Crystal record: SbNb2BiO10 (Pm)

This crystal was derived from TaNb2VO10 (Pm; itself made from Ta2O5 by substitution) by replacing Ta by Sb, then replacing V by Bi.

How was it computed?
r2SCAN: meta-GGA DFT (VASP), gave the structure
PBE: plane-wave DFT (VASP), relaxed for itself
PET-OMAD-S: machine-learned potential, relaxed for itself

Computing times, on virtual CPUs of a shared server
Method | k-points | One run
r2SCAN (VASP) | 9×9×3 | not given
r2SCAN (GPAW) | 9×9×3 | 22 min on 8 CPUs
PBE (VASP) | 9×9×3 | not given
revTPSS (VASP) | 9×9×3 | not given
PET-OMAD-S | n/a | under 1 s on 1 CPU
One run is the wall time to compute the 14-atom cell from scratch, at fixed geometry with those k-points, plus any analysis of its bands, orbitals and charges, which differs between methods.

An atom moved by 1.0 Å as the cell relaxed, so its bonds may not be those that it was built with. A machine-learned potential finds that this structure, once disturbed, distorts and gains at least 5 meV per atom. The density of states is a broadened average over interpolated bands, and can be 20% or more from the value at the Fermi level itself. The orbitals' densities at the program's own Fermi level add up to more than the r2SCAN density of states. Two such values in three are over 10% too low, and some by half.

Where are the atoms?
data_SbNb2BiO10
_symmetry_space_group_name_H-M 'Pm'
_symmetry_Int_Tables_number 6
_cell_length_a 3.875
_cell_length_b 3.846
_cell_length_c 13.182
_cell_angle_alpha 90
_cell_angle_beta 95.4
_cell_angle_gamma 90
loop_
_atom_site_label
_atom_site_fract_x
_atom_site_fract_y
_atom_site_fract_z
O1 0.6591 0.5 0.4046
O2 0.9968 0.5 0.1474
O3 0.1566 0 0.4297
O4 0.3449 0 0.0478
O5 0.5952 0 0.2503
O6 0.2997 0.5 0.8919
O7 0.2182 0.5 0.5902
O8 0.8076 0 0.9293
O9 0.6997 0 0.565
O10 0.2431 0 0.7436
Bi1 0.8498 0 0.1147
Nb1 0.633 0 0.3924
Nb2 0.2016 0 0.6019
Sb1 0.2946 0 0.8913

What does the calculation predict?
Property | r2SCAN | PBE | PET-OMAD-S
Formation energy (eV/atom) | −1.978 | −1.789 | n/a
Volume per atom (Å³) | 13.97 | 14.45 | 14.07
Density of states within 0.4 eV of E_F (states/eV per atom) | 0.15 | 0.25 | n/a

It has no band gap in r2SCAN, and the states at the Fermi level are mainly O p.

What is known of its stability?
At 0 K, PET-OMAD-S finds it unstable, with imaginary vibration at the zone centre (down to 65i cm⁻¹).